Relaxed structures: ZrTiN2

In ZrTiN2, one Zr atom in 7 was replaced by Hf or W. All runs used one cell of 28 atoms, in which the atoms and the lattice relaxed.

Hf substituting for Zr in ZrTiN2 (R-3m), 1 in 7, relaxed in PBEsol (VASP):
{"group": "R-3", "cell": {"a": 8.221, "c": 15.134}, "sites": [["Hf", "3b", 0, 0, 0.5], ["N", "6c", 0, 0, 0.2559], ["N", "18f", 0.0471, 0.2348, 0.4122], ["N", "18f", 0.0475, 0.2384, 0.9226], ["Ti", "3a", 0, 0, 0], ["Ti", "18f", 0.0472, 0.2384, 0.667], ["Zr", "18f", 0.0471, 0.2373, 0.1665]]}

W substituting for Zr in ZrTiN2 (R-3m), 1 in 7, relaxed in PBEsol (VASP):
{"group": "R-3", "cell": {"a": 8.167, "c": 15.174}, "sites": [["N", "6c", 0, 0, 0.2451], ["N", "18f", 0.0467, 0.8128, 0.9104], ["N", "18f", 0.0484, 0.8103, 0.4221], ["Ti", "3b", 0, 0, 0.5], ["Ti", "18f", 0.0516, 0.8165, 0.165], ["W", "3a", 0, 0, 0], ["Zr", "18f", 0.0517, 0.8086, 0.6674]]}
